Relaxed structures: Y3Sc5N8

One point defect at a time was put into Y3Sc5N8: N vacancy (site 5 of 8); Sc vacancy (site 1 of 5); N interstitial. The perfect cell has 32 atoms. Its lattice was held, and the atoms relaxed.

Y3Sc5N8 (Cm), relaxed in r2SCAN:
{"group": "Cm", "cell": {"a": 21.576, "b": 3.291, "c": 5.704, "beta": 95.05}, "sites": [["N", "2a", 0.0587, 0.5, 0.1789], ["N", "2a", 0.0607, 0, 0.6942], ["N", "2a", 0.1936, 0.5, 0.5627], ["N", "2a", 0.1948, 0, 0.0668], ["N", "2a", 0.313, 0.5, 0.9345], ["N", "2a", 0.3139, 0, 0.4409], ["N", "2a", 0.432, 0.5, 0.3003], ["N", "2a", 0.4336, 0, 0.8199], ["Sc", "2a", 0.2537, 0, 0.7517], ["Sc", "2a", 0.2541, 0.5, 0.2512], ["Sc", "2a", 0.372, 0.5, 0.6274], ["Sc", "2a", 0.3738, 0, 0.1216], ["Sc", "2a", 0.4963, 0.5, 0.9993], ["Y", "2a", 0.1268, 0.5, 0.8771], ["Y", "2a", 0.1271, 0, 0.3746], ["Y", "2a", 0.4957, 0, 0.4989]]}

Y3Sc5N8 (Cm), relaxed in PBEsol:
{"group": "Cm", "cell": {"a": 21.414, "b": 3.267, "c": 5.661, "beta": 95.05}, "sites": [["N", "2a", 0.0665, 0.5, 0.1802], ["N", "2a", 0.0681, 0, 0.6996], ["N", "2a", 0.1861, 0.5, 0.5593], ["N", "2a", 0.187, 0, 0.0652], ["N", "2a", 0.3051, 0.5, 0.9332], ["N", "2a", 0.3062, 0, 0.4372], ["N", "2a", 0.4394, 0.5, 0.3058], ["N", "2a", 0.4414, 0, 0.8212], ["Sc", "2a", 0.0038, 0, 0.0008], ["Sc", "2a", 0.1264, 0.5, 0.8783], ["Sc", "2a", 0.1278, 0, 0.3727], ["Sc", "2a", 0.2459, 0, 0.7486], ["Sc", "2a", 0.2462, 0.5, 0.2484], ["Y", "2a", 0.0043, 0.5, 0.5011], ["Y", "2a", 0.3729, 0.5, 0.6254], ["Y", "2a", 0.373, 0, 0.1229]]}

A neutral N vacancy (site 5 of 8) in Y3Sc5N8 (Cm), 32-atom cell, relaxed in r2SCAN:
31
Lattice="0 6.5819 0 0.5018 -3.291 -5.6817 -10.7878 -1.6455 0.0002" pbc="T T T"
Sc -10.131 -1.575 -5.629
Sc -10.129 1.576 -5.63
N -6.288 -1.642 -5.305
N -6.277 1.642 -5.312
Y -2.336 -1.645 -4.982
Y -2.279 1.645 -4.992
N -8.957 -3.292 -4.67
N -8.972 0.001 -4.644
Sc -5.108 -3.301 -4.29
Sc -5.113 0.01 -4.285
N -0.958 -0.001 -3.951
N -0.958 3.292 -3.951
Sc -7.692 -1.654 -3.545
Sc -7.699 1.655 -3.54
N -3.867 -1.646 -3.217
N -3.897 1.647 -3.197
Y -10.425 0 -2.836
Y -10.464 3.291 -2.837
N -6.553 -0.003 -2.511
N -6.565 3.294 -2.502
Y -2.611 -0.032 -2.165
Y -2.614 3.322 -2.164
N -9.183 -1.641 -1.689
N -9.178 1.642 -1.694
Sc -5.374 -1.64 -1.411
Sc -5.354 1.64 -1.429
N -1.171 4.936 -1.018
Sc -8.013 0.003 -0.684
Sc -7.975 3.288 -0.707
N -4.169 0.004 -0.39
N -4.164 3.287 -0.392

A neutral N vacancy (site 5 of 8) in Y3Sc5N8 (Cm), 32-atom cell, relaxed in PBEsol:
31
Lattice="0 6.5332 0 0.4981 -3.2666 -5.6388 -10.7068 -1.6333 0.0001" pbc="T T T"
Sc -10.054 -1.563 -5.585
Sc -10.051 1.563 -5.587
N -6.24 -1.629 -5.264
N -6.229 1.63 -5.272
Y -2.265 1.633 -4.955
Y -2.322 -1.633 -4.946
N -8.89 -3.268 -4.637
N -8.907 0.001 -4.607
Sc -5.072 -3.277 -4.257
Sc -5.077 0.01 -4.252
N -0.949 -0.001 -3.924
N -0.95 3.267 -3.923
Sc -7.637 -1.642 -3.517
Sc -7.644 1.643 -3.511
N -3.834 -1.634 -3.193
N -3.871 1.635 -3.173
Y -10.347 -0.001 -2.814
Y -10.385 3.267 -2.815
N -6.504 -0.004 -2.492
N -6.517 3.27 -2.483
Y -2.59 -0.03 -2.149
Y -2.592 3.297 -2.148
N -9.112 -1.629 -1.675
N -9.105 1.629 -1.681
Sc -5.333 -1.628 -1.401
Sc -5.314 1.628 -1.419
N -1.161 4.899 -1.01
Sc -7.948 0.003 -0.68
Sc -7.912 3.264 -0.701
N -4.142 0.005 -0.388
N -4.136 3.262 -0.39

A neutral Sc vacancy (site 1 of 5) in Y3Sc5N8 (Cm), 32-atom cell, relaxed in r2SCAN:
31
Lattice="0 6.5819 0 0.5018 -3.291 -5.6817 -10.7878 -1.6455 0.0002" pbc="T T T"
N -6.241 -1.652 -5.333
N -6.301 1.654 -5.318
Y -2.247 -1.661 -4.982
Y -2.24 1.66 -4.982
N -8.814 -3.189 -4.581
N -8.812 -0.099 -4.582
Sc -5.102 -3.294 -4.283
Sc -5.083 0.002 -4.268
N -0.936 -0.001 -3.939
N -1.116 3.29 -3.8
Sc -7.698 -1.646 -3.562
Sc -7.762 1.647 -3.618
N -3.933 -1.62 -3.208
N -3.934 1.619 -3.216
Y -10.446 0.006 -2.84
Y -10.446 3.286 -2.839
N -6.506 0.017 -2.487
N -6.498 3.273 -2.494
Y -2.497 -0.001 -2.097
Y -2.629 3.291 -2.131
N -9.003 -1.645 -1.848
N -9.188 1.647 -1.704
Sc -5.366 -1.635 -1.42
Sc -5.389 1.638 -1.428
N -1.279 1.772 -1.087
N -1.279 4.808 -1.088
Sc -8.061 -0.032 -0.681
Sc -8.055 3.324 -0.68
N -4.152 -0.009 -0.373
N -4.214 3.296 -0.348
Sc -10.717 1.645 -0.009

A neutral Sc vacancy (site 1 of 5) in Y3Sc5N8 (Cm), 32-atom cell, relaxed in PBEsol:
31
Lattice="0 6.5332 0 0.4981 -3.2666 -5.6388 -10.7068 -1.6333 0.0001" pbc="T T T"
N -6.197 -1.639 -5.295
N -6.255 1.642 -5.279
Y -2.235 -1.648 -4.945
Y -2.23 1.647 -4.945
N -8.751 -3.166 -4.548
N -8.749 -0.098 -4.549
Sc -5.065 -3.269 -4.249
Sc -5.047 0.002 -4.235
N -0.929 -0.001 -3.91
N -1.104 3.266 -3.773
Sc -7.704 1.635 -3.587
Sc -7.64 -1.634 -3.536
N -3.907 -1.608 -3.185
N -3.906 1.607 -3.193
Y -10.367 0.005 -2.818
Y -10.367 3.262 -2.817
N -6.46 0.018 -2.467
N -6.45 3.249 -2.474
Y -2.48 -0.001 -2.083
Y -2.605 3.266 -2.113
N -8.937 -1.633 -1.834
N -9.116 1.635 -1.692
Sc -5.325 -1.624 -1.411
Sc -5.348 1.627 -1.418
N -1.266 1.757 -1.077
N -1.266 4.774 -1.078
Sc -7.992 -0.03 -0.677
Sc -7.988 3.298 -0.677
N -4.122 -0.009 -0.369
N -4.184 3.272 -0.345
Sc -10.634 1.633 -0.007

A neutral N interstitial in Y3Sc5N8 (Cm), 32-atom cell, relaxed in r2SCAN:
33
Lattice="0 6.5819 0 0.5018 -3.291 -5.6817 -10.7878 -1.6455 0.0002" pbc="T T T"
N -6.27 -1.658 -5.368
N -6.287 1.66 -5.355
Y -2.314 -1.659 -4.962
Y -2.322 1.656 -4.961
N -8.868 -3.266 -4.745
N -8.853 -0.022 -4.745
N -0.519 3.291 -4.476
Sc -5.105 -3.286 -4.264
Sc -5.085 -0.003 -4.258
N -0.951 0.001 -3.986
Sc -7.724 -1.642 -3.64
Sc -7.692 1.645 -3.634
N -1.362 3.292 -3.523
N -3.95 -1.627 -3.173
N -3.937 1.629 -3.175
Y -10.425 -3.3 -2.917
Y -10.429 0.017 -2.92
N -6.54 0.013 -2.51
N -6.52 3.281 -2.527
Y -2.53 0 -2.124
Y -2.711 3.292 -1.967
N -9.116 -1.647 -1.876
N -9.169 1.65 -1.799
Sc -5.385 -1.623 -1.443
Sc -5.375 1.625 -1.443
N -1.149 1.661 -1.07
N -1.15 4.924 -1.069
Sc -7.955 3.27 -0.75
Sc -7.962 0.024 -0.748
N -4.129 -0.001 -0.364
N -4.211 3.294 -0.265
Sc -10.516 -1.641 -0.225
Sc -10.703 1.646 -0.084

A neutral N interstitial in Y3Sc5N8 (Cm), 32-atom cell, relaxed in PBEsol:
33
Lattice="0 6.5332 0 0.4981 -3.2666 -5.6388 -10.7068 -1.6333 0.0001" pbc="T T T"
N -6.224 -1.645 -5.328
N -6.242 1.648 -5.315
Y -2.305 -1.642 -4.925
Y -2.313 1.641 -4.925
N -8.804 -3.244 -4.709
N -8.79 -0.019 -4.709
N -0.518 3.267 -4.45
Sc -5.068 -3.262 -4.233
Sc -5.053 -0.002 -4.224
N -0.943 0.001 -3.956
Sc -7.664 -1.63 -3.611
Sc -7.636 1.633 -3.603
N -1.348 3.267 -3.498
N -3.92 -1.616 -3.15
N -3.909 1.618 -3.152
Y -10.343 -3.274 -2.894
Y -10.347 0.014 -2.896
N -6.493 0.013 -2.492
N -6.471 3.257 -2.508
Y -2.51 0.001 -2.107
N -9.038 -1.635 -1.866
Y -2.691 3.267 -1.948
N -9.098 1.638 -1.785
Sc -5.344 -1.614 -1.43
Sc -5.335 1.616 -1.432
N -1.139 1.649 -1.06
N -1.14 4.887 -1.059
Sc -7.897 0.023 -0.743
Sc -7.892 3.247 -0.746
N -4.102 -0.001 -0.361
N -4.189 3.27 -0.263
Sc -10.426 -1.629 -0.228
Sc -10.619 1.634 -0.08
